Relaxed structures: CoNi3Si8

A uniaxial stress strained CoNi3Si8 along [010]. Positive strain is tensile. Indices refer to the conventional cell of the ordered crystal (C2/m). On the cubic axes of the simpler crystal in which Co and Ni aren't told apart, [010] is of the type <110>. The atoms and the rest of the lattice relaxed, so that the only stress is the imposed one.

CoNi3Si8 (C2/m), -0.5% uniaxial strain along [010], relaxed in PBEsol (VASP):
{"group": "C2/m", "cell": {"a": 12.567, "b": 3.774, "c": 6.559, "beta": 100.0}, "sites": [["Co", "2a", 0, 0, 0], ["Ni", "2d", 0, 0.5, 0.5], ["Ni", "4i", 0.2491, 0, 0.7486], ["Si", "4i", 0.0607, 0, 0.6904], ["Si", "4i", 0.0616, 0.5, 0.184], ["Si", "4i", 0.1856, 0, 0.0619], ["Si", "4i", 0.186, 0.5, 0.5615]]}

CoNi3Si8 (C2/m), +1% uniaxial strain along [010], other dimensions held, relaxed in PBEsol (VASP):
{"group": "C2/m", "cell": {"a": 12.565, "b": 3.831, "c": 6.546, "beta": 100.19}, "sites": [["Co", "2a", 0, 0, 0], ["Ni", "2d", 0, 0.5, 0.5], ["Ni", "4i", 0.2491, 0, 0.7487], ["Si", "4i", 0.0602, 0, 0.6892], ["Si", "4i", 0.0612, 0.5, 0.1829], ["Si", "4i", 0.186, 0, 0.0632], ["Si", "4i", 0.1866, 0.5, 0.5629]]}
